Crystal record: HfTiI8 (P2)

This crystal was built from HfTiCl8 (P2; itself made from HfCl4 by substitution) by replacing Cl by I.

GPAW relaxed the cell in PBE+D3(BJ), with GPAW's PBE PAW data sets, plane waves to 600 eV, Gaussian smearing of 0.02 eV, D3(BJ) dispersion. That geometry also served for G0W0@PBE (VASP). A copy was also relaxed with the machine-learned potential SevenNet-l3i5+D3(BJ).

Computing times, on virtual CPUs of a shared server
Method | k-points | One run
PBE+D3(BJ) (GPAW) | 4×3×4 | 4 min on 4 CPUs
mBJ (VASP) | 4×3×4 | not given
HSE06 (Quantum ESPRESSO) | 2×2×2 | not given
G0W0@PBE (VASP) | 2×2×2 | not given
SevenNet-l3i5+D3(BJ) | n/a | under 1 s on 1 CPU
One run is the wall time to compute the 10-atom cell from scratch, at fixed geometry with those k-points, plus any analysis of its bands, orbitals and charges, which differs between methods.

The G0W0@PBE gap is rough, as its k-mesh is coarse. Spin-orbit coupling is left out of the properties listed below, though the crystal holds I. The formation energy's elemental references include the I2 molecule.

The crystal is monoclinic (P2). Its primitive cell in POSCAR format:
HfTiI8
1.0
6.8964 0 0.022
0 8.2368 0
-2.2155 0 6.6979
I Ti Hf
8 1 1
Direct
0.2621 0.6098 0.2635
0.7379 0.6098 0.7365
0.7651 0.8723 0.238
0.2349 0.8723 0.762
0.7315 0.1368 0.748
0.2685 0.1368 0.252
0.7526 0.3835 0.2648
0.2474 0.3835 0.7352
0.5 0.3399 0.5
0 0.6553 0.5

At 0 K, SevenNet-l3i5+D3(BJ) finds no imaginary vibration in a supercell of 80 atoms.

Method | Band gap (eV) | Formation energy (eV/atom) | Volume per atom (Å³) | Bulk modulus (GPa)
PBE+D3(BJ) | 1.00 | −1.162 | 38.09 | n/a
G0W0@PBE | 2.54 | n/a | n/a | n/a
SevenNet-l3i5+D3(BJ) | n/a | −1.144 | 37.57 | 13

In PBE+D3(BJ) the gap is indirect; the valence edge is mainly I p; the conduction edge is mainly Ti d.